Crystal record: Ca2MgNAs (P4/mmm)

Ca2MgNAs was derived from Ca2MgNSb (P4/mmm) by replacing Sb by As.

The geometry is from r2SCAN (VASP, 520 eV cutoff) under symmetry constraints. Values from PBEsol (Quantum ESPRESSO), the machine-learned potential SevenNet-0 and the hybrid HSE06 (VASP) follow a separate relaxation.

Computing times, on virtual CPUs of a shared Intel Xeon server
Method | k-points | One run
r2SCAN (VASP) | 5×5×6 | not given
PBEsol (Quantum ESPRESSO) | 5×5×6 | 66 s on 1 CPU
SCAN (VASP) | 5×5×6 | not given
SCAN+rVV10 (VASP) | 5×5×6 | not given
HSE06 (VASP) | 3×3×4 | not given
N12-SX (VASP) | 3×3×4 | not given
SevenNet-0 | n/a | under 1 s on 1 CPU
One run is the wall time to compute the 5-atom cell from scratch, at fixed geometry with those k-points, plus any analysis of its bands, orbitals and charges, which differs between methods. Semilocal runs correct the energies, forces and stresses of HSE06 (VASP) and N12-SX (VASP) for a coarse k-mesh, and a single run's time leaves them out.

A machine-learned potential finds that this structure, once disturbed, distorts and gains at least 20 meV per atom.

Tetragonal, P4/mmm (No. 123), with a = 4.807 Å, c = 4.164 Å
N 1b (0, 0, 1/2)
Mg 1a (0, 0, 0)
Ca 2e (0, 1/2, 1/2)
As 1c (1/2, 1/2, 0)

Ca has 4 As at 3.18 and 2 N at 2.40 Å.

Formation energy (eV/atom): r2SCAN gives −1.170, PBEsol gives −1.057, SevenNet-0 gives −1.007, HSE06 gives −1.050
Volume per atom (Å³): r2SCAN gives 19.24, PBEsol gives 18.82, SevenNet-0 gives 19.56, HSE06 gives 19.20
Bulk modulus (GPa): PBEsol gives 72, SevenNet-0 gives 72
Shear modulus (GPa): PBEsol gives 60, SevenNet-0 gives 40
Debye temperature from elasticity (K): PBEsol gives 517, SevenNet-0 gives 429
Highest TO phonon at Γ (cm⁻¹): r2SCAN gives 554, PBEsol gives 546, SevenNet-0 gives 442

It has no band gap in r2SCAN.

At 0 K, r2SCAN finds no imaginary vibration at the zone centre, though SevenNet-0 finds a vibration that is very soft or unstable.